Monoclinic Fe2ReOsO8 from first principles

The starting structure is that of VReO4 (P21/m), with V replaced by Fe, and the Re on one of its sites replaced by Os.

VASP relaxed the atoms and the lattice in PBE+U, with PBE PAW potentials (O, Fe_pv, Re, Os), a 520 eV cutoff, Gaussian smearing of 0.05 eV, U = 5.3 eV on Fe d and 4×4×3 k-points along the computed cell's own vectors. r2SCAN was run once at that geometry, with no U, from the same starting spins. The spins are collinear and spin–orbit coupling is left out, so no moment has an orbital part. An atom's moment is the part within a sphere round it, so the atoms' moments needn't add up to the cell's. In a test, such moments on V to Ni lay typically 0.2 to 0.4 μB from measured ordered moments. In a test, a search of spin orders like the one below ended with antiparallel spins for three in four known antiferromagnets, and with parallel ones for seven in eight ferromagnets.

Computing times, on virtual CPUs of a shared Intel Xeon server
Method | k-points | Work | Runs | Total CPU time
PBE+U (VASP) | 4×4×3 | 1 cell of 24 atoms, relaxed | 8 | 4.8 h
r2SCAN (VASP) | 4×4×3 | 1 cell of 24 atoms, fixed geometry | 1 | 4.5 h
A total includes any relaxation, mostly from another method's geometry, and further runs for band edges, spin states, other properties or references, whose cells and meshes can differ.

In a metal, r2SCAN tends to overstate moments. The PBE+U formation energy is against the pure elements, each relaxed by the same method but with no U on Fe. It includes the fitted corrections of Wang et al. (2021) that the Materials Project uses: −0.687 eV for each O and −2.256 eV for each Fe. In a test on known compounds, such values lay typically 0.05 eV per atom from measured enthalpies, and over 0.18 in one case of ten. It doesn't show whether the crystal is stable against other compounds.

Property | Method and value
Net spin moment of the 24-atom cell | PBE+U gives 16.85 μB, r2SCAN gives 14.02 μB
Formation energy | PBE+U gives −1.711 eV/atom
Volume | PBE+U gives 10.96 Å³ per atom

In PBE+U the state given has antiparallel spins that don't cancel, and no gap or one of under 0.1 eV. Its spins started with sizes of 5 μB on Fe, 1 μB on Re and 1 μB on Os. The crystal was first relaxed from a start with parallel spins, and two other patterns of signs were then tried at that geometry. The first state is the one given. The nearest other had antiparallel spins that cancel, and lay 35 meV per atom of Fe or Os above it. An order that wasn't tried may lie lower. The relaxation kept the symmetry of the atoms and their starting spins. Any distortions of under 0.02 Å were then averaged out. r2SCAN reached another spin state than PBE+U did.

The crystal is monoclinic, P21/m (No. 11), with a = 5.771 Å, b = 6.559 Å, c = 7.524 Å, β = 112.6°. These and the sites are of the conventional cell, and the computed one has 24 atoms.

Element | Site | Position | Spin moment in PBE+U (μB) | Spin moment in r2SCAN (μB)
O | 2e | 0.4885, 1/4, 0.4665 | 0.04 | −0.01
O | 2e | 0.7814, 1/4, 0.0727 | 0.08 | 0.06
O | 2e | 0.0384, 3/4, 0.5684 | 0.07 | 0.07
O | 2e | 0.2744, 1/4, 0.0328 | 0.05 | 0.00
O | 4f | 0.3825, 0.0422, 0.7486 | 0.10 | 0.13
O | 4f | 0.1286, 0.5463, 0.2482 | 0.09 | 0.08
Fe | 2e | 0.3578, 3/4, 0.2216 | 4.21 | 3.93
Fe | 2e | 0.1114, 1/4, 0.7262 | 4.24 | 3.98
Re | 2e | 0.5937, 1/4, 0.2511 | −0.09 | −0.48
Os | 2e | 0.1472, 1/4, 0.2504 | −0.64 | −1.08